Hf2Sn3O10 (Cmmm)

This crystal was derived from Ti2Sn3O10 (Cmm2) by rearranging the Ti and Sn atoms into a pattern of space group Cmmm, then replacing Ti by Hf.

How was it computed?
The geometry is from PBE (420 eV cutoff) under symmetry constraints. Single-point runs followed with the hybrid HSE06. Values from the machine-learned potential MACE-MPA-0 follow a separate relaxation.

Computing times, on virtual CPUs of a shared Intel Xeon (Granite Rapids) server
Method | k-points | One run
PBE | 4×4×1 | 1.8 min on 1 CPU
r2SCAN | 4×4×1 | 69 s on 1 CPU
HSE06 | 2×2×1 | 4 min on 1 CPU
MACE-MPA-0 | n/a | under 1 s on 1 CPU
One run is the wall time to compute the 30-atom cell from scratch, at fixed geometry with those k-points, plus any analysis of its bands, orbitals and charges, which differs between methods.

Where are the atoms?
data_Hf2Sn3O10
_symmetry_space_group_name_H-M 'Cmmm'
_symmetry_Int_Tables_number 65
_cell_length_a 6.858
_cell_length_b 6.88
_cell_length_c 16.176
_cell_angle_alpha 90
_cell_angle_beta 90
_cell_angle_gamma 90
loop_
_atom_site_label
_atom_site_fract_x
_atom_site_fract_y
_atom_site_fract_z
O1 0.195 0 0.2
O2 0.1942 0 0.4
O3 0.1937 0 0
O4 0 0.306 0.3006
O5 0 0.3057 0.5
O6 0 0.3051 0.1001
Hf1 0 0 0.3003
Sn1 0 0 0.0999
Sn2 0 0.5 0.4002
Hf2 0 0 0.5
Hf3 0 0.5 0
Sn3 0 0.5 0.2003

Hf has 6 O at 2.09 to 2.11 Å; Sn has 6 O at 2.09 to 2.10 Å.

What does the calculation predict?
Property | Method and value
Band gap (eV) | PBE gives 2.20, HSE06 gives 3.88
Formation energy (eV/atom) | PBE gives −2.328, MACE-MPA-0 gives −2.552
Volume per atom (Å³) | PBE gives 12.72, MACE-MPA-0 gives 12.65
Bulk modulus (GPa) | PBE gives 185, MACE-MPA-0 gives 183
Harmonic-mean electron mass (m_e) | PBE gives 0.320
Harmonic-mean hole mass (m_e) | PBE gives 1.81

In PBE the gap is direct; the valence edge is mainly O p; the conduction edge is mainly Sn s and O s.

What is known of its stability?
At 0 K, PBE finds no imaginary vibration at the zone centre.